Relaxed structures: Ti5Pt5Ge3Si2

In Ti5Pt5Ge3Si2, one Si atom in 6 (site 2 of 2) was replaced by P, Ga or Pb. All runs used one cell of 45 atoms, in which the atoms and the lattice relaxed.

Ti5Pt5Ge3Si2 (Cm), relaxed in r2SCAN:
{"group": "Cm", "cell": {"a": 7.242, "b": 4.181, "c": 17.258, "beta": 98.06}, "sites": [["Ge", "2a", 0.2001, 0.5, 0.1005], ["Ge", "2a", 0.2996, 0, 0.8989], ["Ge", "2a", 0.4998, 0, 0.4996], ["Pt", "2a", 0.0511, 0, 0.1532], ["Pt", "2a", 0.15, 0.5, 0.9499], ["Pt", "2a", 0.249, 0, 0.7472], ["Pt", "2a", 0.3508, 0.5, 0.5523], ["Pt", "2a", 0.4493, 0, 0.3481], ["Si", "2a", 0.1002, 0, 0.3006], ["Si", "2a", 0.3998, 0.5, 0.6997], ["Ti", "2a", 0.0003, 0, 0.0008], ["Ti", "2a", 0.0996, 0.5, 0.7987], ["Ti", "2a", 0.2, 0, 0.6], ["Ti", "2a", 0.3, 0.5, 0.3997], ["Ti", "2a", 0.4003, 0, 0.2009]]}

Ti5Pt5Ge3Si2 (Cm), relaxed in PBEsol:
{"group": "Cm", "cell": {"a": 7.209, "b": 4.162, "c": 17.178, "beta": 98.07}, "sites": [["Ge", "2a", 0.2001, 0.5, 0.1005], ["Ge", "2a", 0.2996, 0, 0.8989], ["Ge", "2a", 0.4998, 0, 0.4996], ["Pt", "2a", 0.051, 0, 0.1532], ["Pt", "2a", 0.15, 0.5, 0.9499], ["Pt", "2a", 0.249, 0, 0.7472], ["Pt", "2a", 0.3508, 0.5, 0.5522], ["Pt", "2a", 0.4493, 0, 0.3481], ["Si", "2a", 0.1002, 0, 0.3007], ["Si", "2a", 0.3999, 0.5, 0.6998], ["Ti", "2a", 0.0003, 0, 0.0008], ["Ti", "2a", 0.0996, 0.5, 0.7987], ["Ti", "2a", 0.2001, 0, 0.5999], ["Ti", "2a", 0.3, 0.5, 0.3997], ["Ti", "2a", 0.4003, 0, 0.2008]]}

Ti5Pt5Ge3Si2 (started in Cm), relaxed in HSE06:
{"group": "R3m", "cell": {"a": 4.169, "c": 51.098}, "sites": [["Ge", "3a", 0, 0, 0.2997], ["Ge", "3a", 0, 0, 0.4999], ["Ge", "3a", 0, 0, 0.7002], ["Pt", "3a", 0, 0, 0.051], ["Pt", "3a", 0, 0, 0.2491], ["Pt", "3a", 0, 0, 0.4494], ["Pt", "3a", 0, 0, 0.65], ["Pt", "3a", 0, 0, 0.8507], ["Si", "3a", 0, 0, 0.1002], ["Si", "3a", 0, 0, 0.8999], ["Ti", "3a", 0, 0, 0.0003], ["Ti", "3a", 0, 0, 0.2], ["Ti", "3a", 0, 0, 0.4003], ["Ti", "3a", 0, 0, 0.5995], ["Ti", "3a", 0, 0, 0.7999]]}

P substituting for Si (site 2 of 2) in Ti5Pt5Ge3Si2 (Cm), 1 in 6, spin-polarized, relaxed in r2SCAN:
45
Lattice="-6.2725 -3.6213 0.0005 -6.2726 3.6215 0.001 2.093 -1.2084 -17.0811" pbc="T T T"
Pt -4.179 -2.41 -16.218
Pt -6.275 1.203 -16.218
Pt -2.084 1.203 -16.228
Ge -8.368 -0.009 -15.357
Ge -4.176 0.008 -15.358
Ge 0.008 -0.004 -15.355
Ti -4.18 -2.392 -13.643
Ti -6.291 1.194 -13.643
Ti -2.063 1.191 -13.647
Pt -8.355 0.008 -12.758
Pt -4.184 -0.011 -12.758
Pt 0.004 -0.002 -12.753
P -4.175 2.41 -11.958
Si -6.272 -1.211 -11.942
Si -2.087 -1.206 -11.943
Ti -8.36 0.003 -10.239
Ti -4.182 -0.004 -10.24
Ti -0.007 0.004 -10.238
Pt -6.273 -1.203 -9.432
Pt -2.094 -1.209 -9.433
Pt -4.181 2.414 -9.431
Ge -4.184 -2.41 -8.534
Ge -6.277 1.207 -8.534
Ge -2.086 1.205 -8.533
Ti -6.272 -1.207 -6.823
Ti -2.091 -1.207 -6.823
Ti -4.181 2.414 -6.843
Pt -4.181 -2.415 -5.95
Pt -6.271 1.207 -5.949
Pt -2.091 1.207 -5.948
Si -8.364 -0.001 -5.135
Si -4.181 0.001 -5.136
Si 0.001 -0.001 -5.136
Ti -4.181 -2.414 -3.432
Ti -6.272 1.207 -3.432
Ti -2.091 1.207 -3.432
Pt -8.363 0 -2.618
Pt -4.182 -0.001 -2.618
Pt 0 0 -2.619
Ge -6.272 -1.208 -1.716
Ge -2.09 -1.207 -1.716
Ge -4.182 2.414 -1.72
Ti -8.363 0 -0.015
Ti -4.181 0 -0.015
Ti 0 0 -0.013

P substituting for Si (site 2 of 2) in Ti5Pt5Ge3Si2 (Cm), 1 in 6, spin-polarized, relaxed in PBEsol:
45
Lattice="-6.2416 -3.6039 -0.0002 -6.2414 3.6035 -0.0004 2.0797 -1.2007 -17.0026" pbc="T T T"
Pt -4.162 -2.397 -16.144
Pt -6.246 1.199 -16.144
Pt -2.077 1.199 -16.144
Ge -8.329 -0.004 -15.287
Ge -4.161 0.008 -15.287
Ge 0.006 -0.004 -15.287
Ti -4.162 -2.38 -13.582
Ti -6.261 1.19 -13.582
Ti -2.062 1.191 -13.581
Pt -8.322 0 -12.702
Pt -4.162 0 -12.702
Pt -0.001 0 -12.702
Si -6.242 -1.201 -11.89
Si -2.081 -1.201 -11.89
P -4.162 2.403 -11.901
Ti -8.319 0.003 -10.195
Ti -4.162 -0.005 -10.195
Ti -0.005 0.003 -10.196
Pt -6.243 -1.201 -9.391
Pt -2.082 -1.2 -9.391
Pt -4.162 2.403 -9.397
Ge -4.162 -2.399 -8.493
Ge -6.245 1.201 -8.493
Ge -2.079 1.201 -8.493
Ti -6.241 -1.201 -6.793
Ti -2.08 -1.202 -6.793
Ti -4.161 2.402 -6.813
Pt -4.161 -2.405 -5.923
Pt -6.24 1.202 -5.923
Pt -2.081 1.202 -5.923
Si -8.322 -0.001 -5.114
Si -4.161 0 -5.113
Si 0.001 -0.001 -5.113
Ti -4.161 -2.403 -3.417
Ti -6.241 1.201 -3.417
Ti -2.081 1.201 -3.417
Pt -8.322 0 -2.605
Pt -4.161 0 -2.605
Pt 0 0 -2.604
Ge -6.241 -1.202 -1.709
Ge -2.08 -1.201 -1.708
Ge -4.161 2.402 -1.708
Ti -8.322 0 -0.017
Ti -4.161 0 -0.017
Ti 0 0 -0.015

Ga substituting for Si (site 2 of 2) in Ti5Pt5Ge3Si2 (Cm), 1 in 6, relaxed in r2SCAN:
45
Lattice="-6.2825 -3.6294 0.002 -6.2805 3.6261 0.004 2.1017 -1.2134 -17.0988" pbc="T T T"
Pt -4.18 -2.429 -16.253
Pt -6.269 1.205 -16.251
Pt -2.089 1.206 -16.253
Ge -8.359 -0.004 -15.371
Ge -4.178 -0.014 -15.373
Ge 0.004 -0.002 -15.375
Ti -4.183 -2.453 -13.657
Ti -6.249 1.219 -13.655
Ti -2.115 1.221 -13.657
Pt -4.182 -0.065 -12.79
Pt -8.317 0.025 -12.788
Pt -0.047 0.027 -12.792
Si -6.274 -1.215 -11.961
Si -2.087 -1.214 -11.963
Ga -4.179 2.413 -11.959
Ti -8.378 -0.006 -10.258
Ti -4.186 0.003 -10.26
Ti 0.007 -0.004 -10.261
Pt -6.278 -1.213 -9.434
Pt -2.091 -1.212 -9.436
Pt -4.184 2.415 -9.366
Ge -4.184 -2.417 -8.539
Ge -6.281 1.202 -8.537
Ge -2.084 1.203 -8.539
Ti -6.28 -1.212 -6.83
Ti -2.093 -1.211 -6.832
Ti -4.186 2.417 -6.805
Pt -4.186 -2.416 -5.941
Pt -6.283 1.204 -5.939
Pt -2.087 1.205 -5.941
Si -8.372 -0.004 -5.137
Si -4.185 -0.003 -5.139
Si 0.004 -0.002 -5.141
Ti -4.187 -2.42 -3.429
Ti -6.28 1.207 -3.427
Ti -2.093 1.208 -3.429
Pt -8.374 -0.003 -2.616
Pt -4.186 -0.002 -2.618
Pt 0.002 -0.001 -2.62
Ge -6.279 -1.212 -1.724
Ge -2.092 -1.212 -1.726
Ge -4.184 2.415 -1.724
Ti -8.376 -0.002 -0.009
Ti -4.188 -0.001 -0.011
Ti 0 0 -0.014

Ga substituting for Si (site 2 of 2) in Ti5Pt5Ge3Si2 (Cm), 1 in 6, relaxed in PBEsol:
45
Lattice="-6.2537 -3.6124 0.002 -6.2522 3.6097 0.004 2.0921 -1.2079 -17.018" pbc="T T T"
Pt -4.161 -2.417 -16.176
Pt -6.241 1.2 -16.174
Pt -2.079 1.201 -16.176
Ge -8.322 -0.004 -15.298
Ge -4.159 -0.013 -15.3
Ge 0.004 -0.002 -15.302
Ti -4.164 -2.442 -13.593
Ti -6.221 1.214 -13.591
Ti -2.106 1.216 -13.593
Pt -4.163 -0.065 -12.73
Pt -8.278 0.025 -12.728
Pt -0.047 0.027 -12.731
Si -6.246 -1.209 -11.904
Si -2.078 -1.208 -11.906
Ga -4.16 2.402 -11.904
Ti -8.339 -0.006 -10.208
Ti -4.166 0.003 -10.21
Ti 0.008 -0.004 -10.212
Pt -6.25 -1.207 -9.389
Pt -2.081 -1.206 -9.391
Pt -4.165 2.404 -9.321
Ge -4.165 -2.405 -8.498
Ge -6.253 1.197 -8.496
Ge -2.074 1.198 -8.498
Ti -6.252 -1.206 -6.797
Ti -2.083 -1.205 -6.799
Ti -4.167 2.406 -6.773
Pt -4.167 -2.405 -5.913
Pt -6.254 1.199 -5.911
Pt -2.078 1.2 -5.913
Si -8.335 -0.004 -5.115
Si -4.166 -0.002 -5.117
Si 0.004 -0.002 -5.119
Ti -4.168 -2.409 -3.412
Ti -6.252 1.202 -3.41
Ti -2.083 1.203 -3.412
Pt -8.336 -0.003 -2.604
Pt -4.167 -0.002 -2.606
Pt 0.002 -0.001 -2.608
Ge -6.251 -1.206 -1.717
Ge -2.083 -1.206 -1.719
Ge -4.165 2.405 -1.717
Ti -8.338 -0.001 -0.01
Ti -4.169 -0.001 -0.012
Ti 0 0 -0.014

Ga substituting for Si (site 2 of 2) in Ti5Pt5Ge3Si2 (Cm), 1 in 6, relaxed in HSE06:
45
Lattice="-6.2599 -3.6133 -0.0002 -6.2607 3.6146 -0.0005 2.086 -1.2043 -17.066" pbc="T T T"
Pt -4.174 -2.413 -16.226
Pt -6.257 1.208 -16.227
Pt -2.092 1.208 -16.226
Ge -8.342 0.005 -15.348
Ge -4.175 -0.006 -15.348
Ge -0.008 0.004 -15.347
Ti -4.174 -2.438 -13.643
Ti -6.235 1.22 -13.643
Ti -2.112 1.22 -13.643
Pt -4.174 -0.06 -12.772
Pt -8.295 0.032 -12.773
Pt -0.053 0.031 -12.772
Si -6.262 -1.203 -11.937
Si -2.088 -1.204 -11.936
Ga -4.176 2.411 -11.932
Ti -8.351 -0.002 -10.243
Ti -4.173 0.006 -10.243
Ti 0.005 -0.003 -10.243
Pt -6.26 -1.204 -9.417
Pt -2.087 -1.204 -9.416
Pt -4.174 2.41 -9.348
Ge -4.174 -2.404 -8.518
Ge -6.265 1.203 -8.518
Ge -2.083 1.203 -8.518
Ti -6.26 -1.204 -6.816
Ti -2.087 -1.204 -6.816
Ti -4.174 2.41 -6.791
Pt -4.173 -2.404 -5.933
Pt -6.265 1.203 -5.933
Pt -2.083 1.202 -5.933
Si -8.348 0.001 -5.128
Si -4.174 0.001 -5.128
Si 0 0 -5.128
Ti -4.174 -2.409 -3.427
Ti -6.261 1.205 -3.427
Ti -2.087 1.205 -3.427
Pt -8.347 0.001 -2.613
Pt -4.174 0.001 -2.613
Pt 0 0 -2.613
Ge -6.261 -1.203 -1.725
Ge -2.088 -1.204 -1.725
Ge -4.174 2.41 -1.725
Ti -8.347 0.001 -0.02
Ti -4.174 0 -0.02
Ti 0 0 -0.02

Pb substituting for Si (site 2 of 2) in Ti5Pt5Ge3Si2 (Cm), 1 in 6, relaxed in r2SCAN:
45
Lattice="-6.3034 -3.6392 0.0005 -6.3034 3.6393 0.001 2.1031 -1.2142 -17.1636" pbc="T T T"
Pt -4.2 -2.431 -16.335
Pt -6.298 1.214 -16.335
Pt -2.103 1.214 -16.335
Ge -8.396 0.003 -15.46
Ge -4.2 -0.009 -15.46
Ge -0.004 0.003 -15.461
Ti -4.201 -2.443 -13.768
Ti -6.288 1.22 -13.767
Ti -2.113 1.22 -13.768
Pt -4.201 -0.152 -12.873
Pt -8.272 0.075 -12.872
Pt -0.129 0.075 -12.873
Si -6.302 -1.214 -12.009
Si -2.099 -1.214 -12.01
Pb -4.201 2.425 -11.996
Ti -8.368 0.02 -10.27
Ti -4.201 -0.042 -10.271
Ti -0.034 0.02 -10.271
Pt -6.302 -1.214 -9.461
Pt -2.1 -1.214 -9.462
Pt -4.201 2.425 -9.294
Ge -4.201 -2.424 -8.543
Ge -6.305 1.211 -8.543
Ge -2.097 1.211 -8.543
Ti -6.303 -1.213 -6.839
Ti -2.101 -1.213 -6.839
Ti -4.202 2.426 -6.787
Pt -4.202 -2.415 -5.951
Pt -6.313 1.207 -5.951
Pt -2.09 1.207 -5.951
Si -8.404 -0.001 -5.147
Si -4.201 0 -5.148
Si 0.001 -0.001 -5.148
Ti -4.202 -2.426 -3.438
Ti -6.303 1.213 -3.438
Ti -2.101 1.213 -3.438
Pt -8.404 0 -2.631
Pt -4.202 0 -2.631
Pt 0 0 -2.632
Ge -6.303 -1.213 -1.744
Ge -2.101 -1.213 -1.744
Ge -4.202 2.426 -1.744
Ti -8.405 0 -0.032
Ti -4.203 0 -0.033
Ti 0 0 -0.03

Pb substituting for Si (site 2 of 2) in Ti5Pt5Ge3Si2 (Cm), 1 in 6, relaxed in PBEsol:
45
Lattice="-6.2738 -3.6221 0.0007 -6.2739 3.6222 0.0014 2.0942 -1.2091 -17.0838" pbc="T T T"
Pt -4.18 -2.42 -16.259
Pt -6.268 1.208 -16.258
Pt -2.092 1.208 -16.259
Ge -8.356 0.002 -15.387
Ge -4.18 -0.008 -15.388
Ge -0.003 0.002 -15.389
Ti -4.18 -2.435 -13.703
Ti -6.255 1.216 -13.703
Ti -2.106 1.216 -13.703
Pt -4.18 -0.154 -12.813
Pt -8.231 0.075 -12.812
Pt -0.13 0.075 -12.814
Si -2.089 -1.209 -11.951
Si -6.271 -1.209 -11.95
Pb -4.18 2.413 -11.941
Ti -8.331 0.018 -10.222
Ti -4.181 -0.039 -10.223
Ti -0.031 0.018 -10.224
Pt -6.272 -1.208 -9.417
Pt -2.089 -1.208 -9.417
Pt -4.181 2.414 -9.25
Ge -4.181 -2.41 -8.503
Ge -6.277 1.204 -8.502
Ge -2.085 1.204 -8.503
Ti -6.273 -1.208 -6.807
Ti -2.091 -1.208 -6.808
Ti -4.182 2.414 -6.755
Pt -4.182 -2.404 -5.924
Pt -6.283 1.201 -5.923
Pt -2.08 1.201 -5.924
Si -8.365 -0.001 -5.125
Si -4.181 0 -5.125
Si 0.002 -0.001 -5.126
Ti -4.182 -2.415 -3.421
Ti -6.274 1.207 -3.421
Ti -2.091 1.207 -3.422
Pt -8.365 0 -2.618
Pt -4.182 0 -2.619
Pt 0 0 -2.619
Ge -6.273 -1.208 -1.736
Ge -2.091 -1.208 -1.736
Ge -4.182 2.414 -1.736
Ti -8.365 0 -0.032
Ti -4.183 0 -0.032
Ti 0 0 -0.03

Pb substituting for Si (site 2 of 2) in Ti5Pt5Ge3Si2 (Cm), 1 in 6, relaxed in HSE06:
45
Lattice="-6.2843 -3.628 0.0001 -6.2845 3.6284 0.0002 2.0952 -1.2096 -17.1076" pbc="T T T"
Pt -4.189 -2.423 -16.282
Pt -6.281 1.211 -16.282
Pt -2.098 1.211 -16.282
Ge -8.373 0.004 -15.41
Ge -4.189 -0.007 -15.41
Ge -0.006 0.003 -15.41
Ti -4.189 -2.431 -13.72
Ti -6.274 1.215 -13.72
Ti -2.105 1.215 -13.72
Pt -4.189 -0.144 -12.833
Pt -8.254 0.072 -12.833
Pt -0.125 0.072 -12.833
Si -6.284 -1.209 -11.971
Si -2.095 -1.209 -11.971
Pb -4.189 2.419 -11.957
Ti -8.343 0.021 -10.239
Ti -4.189 -0.041 -10.239
Ti -0.035 0.02 -10.239
Pt -6.284 -1.209 -9.429
Pt -2.095 -1.209 -9.429
Pt -4.19 2.419 -9.269
Ge -4.189 -2.416 -8.517
Ge -6.287 1.208 -8.517
Ge -2.092 1.208 -8.517
Ti -6.284 -1.209 -6.815
Ti -2.095 -1.209 -6.815
Ti -4.189 2.419 -6.768
Pt -4.189 -2.407 -5.935
Pt -6.294 1.204 -5.935
Pt -2.085 1.204 -5.935
Si -8.379 0 -5.131
Si -4.19 0 -5.131
Si 0 0 -5.132
Ti -4.189 -2.419 -3.429
Ti -6.284 1.21 -3.429
Ti -2.095 1.209 -3.429
Pt -8.379 0 -2.62
Pt -4.19 0 -2.62
Pt 0 0 -2.621
Ge -6.284 -1.209 -1.739
Ge -2.095 -1.209 -1.739
Ge -4.19 2.419 -1.739
Ti -8.379 0 -0.032
Ti -4.19 0 -0.032
Ti 0 0 -0.029
